Relaxed structures: Cu2BiSbS4

A uniaxial stress strained Cu2BiSbS4 along [010]. Positive strain is tensile. Indices refer to the conventional cell of the ordered crystal (P21/m). The atoms and the rest of the lattice relaxed, so that the only stress is the imposed one.

Cu2BiSbS4 (P21/m), -2.4% uniaxial strain along [010], relaxed in PBE (VASP):
{"group": "P2_1/m", "cell": {"a": 6.223, "b": 3.801, "c": 14.673, "beta": 90.21}, "sites": [["Bi", "2e", 0.2653, 0.25, 0.5643], ["Cu", "2e", 0.2409, 0.75, 0.8314], ["Cu", "2e", 0.2605, 0.25, 0.3247], ["S", "2e", 0.1284, 0.25, 0.1767], ["S", "2e", 0.143, 0.75, 0.4016], ["S", "2e", 0.3713, 0.25, 0.9053], ["S", "2e", 0.3719, 0.75, 0.6845], ["Sb", "2e", 0.2352, 0.75, 0.0628]]}

Cu2BiSbS4 (P21/m), -1.2% uniaxial strain along [010], relaxed in PBE (VASP):
{"group": "P2_1/m", "cell": {"a": 6.216, "b": 3.848, "c": 14.583, "beta": 90.19}, "sites": [["Bi", "2e", 0.2647, 0.25, 0.564], ["Cu", "2e", 0.2418, 0.75, 0.8321], ["Cu", "2e", 0.26, 0.25, 0.3252], ["S", "2e", 0.1283, 0.25, 0.1761], ["S", "2e", 0.1439, 0.75, 0.4011], ["S", "2e", 0.371, 0.25, 0.9048], ["S", "2e", 0.3717, 0.75, 0.6838], ["Sb", "2e", 0.2354, 0.75, 0.0627]]}

Cu2BiSbS4 (P21/m), +1.2% uniaxial strain along [010], relaxed in PBE (VASP):
{"group": "P2_1/m", "cell": {"a": 6.203, "b": 3.941, "c": 14.4, "beta": 90.14}, "sites": [["Bi", "2e", 0.2635, 0.25, 0.5634], ["Cu", "2e", 0.243, 0.75, 0.8332], ["Cu", "2e", 0.2592, 0.25, 0.326], ["S", "2e", 0.1282, 0.25, 0.1749], ["S", "2e", 0.1455, 0.75, 0.4001], ["S", "2e", 0.3701, 0.25, 0.9036], ["S", "2e", 0.3712, 0.75, 0.6822], ["Sb", "2e", 0.2365, 0.75, 0.0623]]}

Cu2BiSbS4 (P21/m), +2.4% uniaxial strain along [010], relaxed in PBE (VASP):
{"group": "P2_1/m", "cell": {"a": 6.197, "b": 3.988, "c": 14.309, "beta": 90.13}, "sites": [["Bi", "2e", 0.2626, 0.25, 0.5632], ["Cu", "2e", 0.2434, 0.75, 0.8339], ["Cu", "2e", 0.2589, 0.25, 0.3264], ["S", "2e", 0.1282, 0.25, 0.1742], ["S", "2e", 0.1464, 0.75, 0.3996], ["S", "2e", 0.3698, 0.25, 0.903], ["S", "2e", 0.3708, 0.75, 0.6815], ["Sb", "2e", 0.2372, 0.75, 0.0621]]}

Cu2BiSbS4 (P21/m), +2.4% uniaxial strain along [010], other dimensions held, relaxed in PBE (VASP):
{"group": "P2_1/m", "cell": {"a": 6.207, "b": 3.988, "c": 14.488, "beta": 90.18}, "sites": [["Bi", "2e", 0.2597, 0.25, 0.5649], ["Cu", "2e", 0.2413, 0.75, 0.8331], ["Cu", "2e", 0.2612, 0.25, 0.3264], ["S", "2e", 0.1308, 0.25, 0.1751], ["S", "2e", 0.1494, 0.75, 0.3998], ["S", "2e", 0.3668, 0.25, 0.9026], ["S", "2e", 0.3682, 0.75, 0.6819], ["Sb", "2e", 0.2406, 0.75, 0.0644]]}
